Relaxed structures: CoNiCu

In CoNiCu, every Cu atom was replaced by Ru, Ag or Ir. Each began in the structure of CoNiCu, and the atoms and the lattice relaxed within its symmetry.

CoNiAg (P3m1), spin-polarized, relaxed in PBEsol (VASP):
{"group": "P3m1", "cell": {"a": 2.623, "c": 6.362}, "sites": [["Ag", "1c", "2/3", "1/3", 0.659], ["Co", "1a", 0, 0, 0.0158], ["Ni", "1b", "1/3", "2/3", 0.3059]]}

CoNiIr (P3m1), spin-polarized, relaxed in PBEsol (VASP):
{"group": "P3m1", "cell": {"a": 2.6, "c": 6.137}, "sites": [["Co", "1a", 0, 0, 0.0016], ["Ir", "1c", "2/3", "1/3", 0.663], ["Ni", "1b", "1/3", "2/3", 0.316]]}

CoNiAg (P3m1), held on the lattice of CoNiCu, spin-polarized, relaxed in PBEsol (VASP):
{"group": "P3m1", "cell": {"a": 2.462, "c": 6.1}, "sites": [["Ag", "1c", "2/3", "1/3", 0.6593], ["Co", "1a", 0, 0, 0.0118], ["Ni", "1b", "1/3", "2/3", 0.3095]]}
